Tetragonal Y2NiO4 from first principles

This crystal was built from La2AuO4 (I4/mmm) by replacing La by Y, then replacing Au by Ag, then replacing Ag by Ni.

Structure relaxed by PBEsol in the program VASP. Relaxed separately: the machine-learned potential MACE-MPA-0.

Computing times, on virtual CPUs of a shared server
Method | k-points | One run
PBEsol (VASP) | 9×9×9 | 3.1 min on 2 CPUs
MACE-MPA-0 | n/a | under 1 s on 1 CPU
One run is the wall time to compute the 7-atom cell from scratch, at fixed geometry with those k-points, plus any analysis of its bands, orbitals and charges, which differs between methods.

A machine-learned potential finds that this structure, once disturbed, distorts and gains at least 30 meV per atom. The density of states is a broadened average over interpolated bands, and can be 20% or more from the value at the Fermi level itself. PBEsol often misses the gap of magnetic compounds like this one. Bulk Y2NiO4 was computed with parallel spins. At its relaxed geometry under PBEsol, one antiparallel start ends about 20 meV per magnetic atom higher, and no other order was tried.

Property | PBEsol | MACE-MPA-0
Formation energy (eV/atom) | −2.825 | n/a
Spin moment per atom (μB) | 0.10 | n/a
Volume per atom (Å³) | 11.90 | 12.85
Bulk modulus (GPa) | n/a | 137
Density of states at E_F (states/eV per atom) | 0.35 | n/a

It has no band gap in PBEsol, and the states at the Fermi level are mainly Ni d.

At 0 K, MACE-MPA-0 finds it unstable, with imaginary vibration in a supercell of 56 atoms (down to 167i cm⁻¹).

data_Y2NiO4
_symmetry_space_group_name_H-M 'I4/mmm'
_symmetry_Int_Tables_number 139
_cell_length_a 3.783
_cell_length_b 3.783
_cell_length_c 11.645
_cell_angle_alpha 90
_cell_angle_beta 90
_cell_angle_gamma 90
loop_
_atom_site_label
_atom_site_fract_x
_atom_site_fract_y
_atom_site_fract_z
O1 0 0.5 0.25
O2 0 0.5 0
Y1 0 0 0.1514
Ni1 0 0 0.5